Computed properties of ZrPtAs2Cl2 (P2/m)

The starting structure is that of PtSe2 (P-3m1), with half of the Pt replaced by Zr and Se replaced by equal parts of As and Cl in one ordered arrangement.

Method
The geometry is from r2SCAN+D3(BJ) (VASP, 450 eV cutoff) under symmetry constraints. Values from PBE+D3(BJ) (VASP) follow a separate relaxation.

Computing times, on virtual CPUs of a shared server
Method | k-points | One run
r2SCAN+D3(BJ) (VASP) | 6×9×7 | not given
r2SCAN+D3(BJ) (GPAW) | 6×9×7 | 4.1 min on 8 CPUs
PBE+D3(BJ) (VASP) | 6×9×7 | not given
LAK (VASP) | 6×9×7 | not given
One run is the wall time to compute the 6-atom cell from scratch, at fixed geometry with those k-points, plus any analysis of its bands, orbitals and charges, which differs between methods.

A machine-learned potential finds that this structure, once disturbed, distorts and gains at least 123 meV per atom. The density of states is a broadened average over interpolated bands, and can be 20% or more from the value at the Fermi level itself. The orbitals' densities at the program's own Fermi level add up to more than the r2SCAN+D3(BJ) density of states. Two such values in three are over 10% too low, and some by half.

Properties
Method | Formation energy (eV/atom) | Volume per atom (Å³) | Density of states at E_F (states/eV per atom)
r2SCAN+D3(BJ) | −0.605 | 21.81 | 0.30
PBE+D3(BJ) | −0.465 | 21.29 | 0.42

It has no band gap in r2SCAN+D3(BJ).

Structure
The crystal is monoclinic (P2/m). Its primitive cell in extended XYZ format, in Å:
6
Lattice="6.0643 0 -1.5284 0 3.9126 0 -1.5843 0 5.9149" pbc="T T T"
Cl 3.724 0 2.021
Cl 0.756 0 2.365
As 0.225 1.956 5.26
As 4.254 1.956 -0.874
Zr 0 0 0
Pt -0.792 1.956 2.957